Trigonal CoRuRh2 from first principles

This crystal was derived from MoRuRh2 (R-3m; itself made from Ru by substitution) by replacing Mo by Co.

How was it computed?
VASP relaxed the cell in PBEsol, with PBE PAW potentials (Co, Ru_pv, Rh_pv), a 450 eV cutoff, Gaussian smearing of 0.1 eV. A copy was also relaxed with the machine-learned potential SevenNet-0.

Computing times, on virtual CPUs of a shared server
Method | k-points | One run
PBEsol (VASP) | 16×16×16 | 3.5 min on 4 CPUs
SevenNet-0 | n/a | under 1 s on 1 CPU
One run is the wall time to compute the 4-atom cell from scratch, at fixed geometry with those k-points, plus any analysis of its bands, orbitals and charges, which differs between methods.

The plasma energy is the unscreened one, from the bands' slopes on the Fermi surface, which was sampled on a fine grid of its own, and not on the k-mesh. It is not the plasmon's energy, which is shifted by transitions between bands. Among metals that have been measured, Drude fits to optical data mostly come within 10% of such values for simple and noble metals. They are up to about 40% lower for transition metals and their compounds, and lower still for strongly correlated ones. The mean over directions is a root mean square. Bulk CoRuRh2 was computed with parallel spins. At its relaxed geometry under PBEsol, one antiparallel start ends about 120 meV per magnetic atom higher, and no other order was tried.

What does the calculation predict?
Property | PBEsol | SevenNet-0
Formation energy (eV/atom) | 0.075 | 0.094
Spin moment per atom (μB) | 0.46 | n/a
Volume per atom (Å³) | 12.82 | 13.38
Drude plasma energy (mean over directions), in eV | 7.90 | n/a

It has no band gap in PBEsol, and the states at the Fermi level are mainly Rh d, Co d and Ru d. In Quantum ESPRESSO, PBEsol converged to another spin state.

What is known of its stability?
At 0 K, SevenNet-0 finds it unstable, with imaginary vibration in a supercell of 64 atoms (down to 66i cm⁻¹). In PBEsol it is unstable against its elements.

Where are the atoms?
The crystal is trigonal (R-3m). Its primitive cell in JSON:
{"lattice_angstrom": [[1.3191, 2.2848, 0.0], [-1.3191, 2.2848, 0.0], [0.0, -1.5232, 8.5074]], "species": ["Co", "Ru", "Rh", "Rh"], "fractional": [[0.5, 0.5, 0.5], [0.0, 0.0, 0.0], [0.7522, 0.7522, 0.2565], [0.2478, 0.2478, 0.7435]]}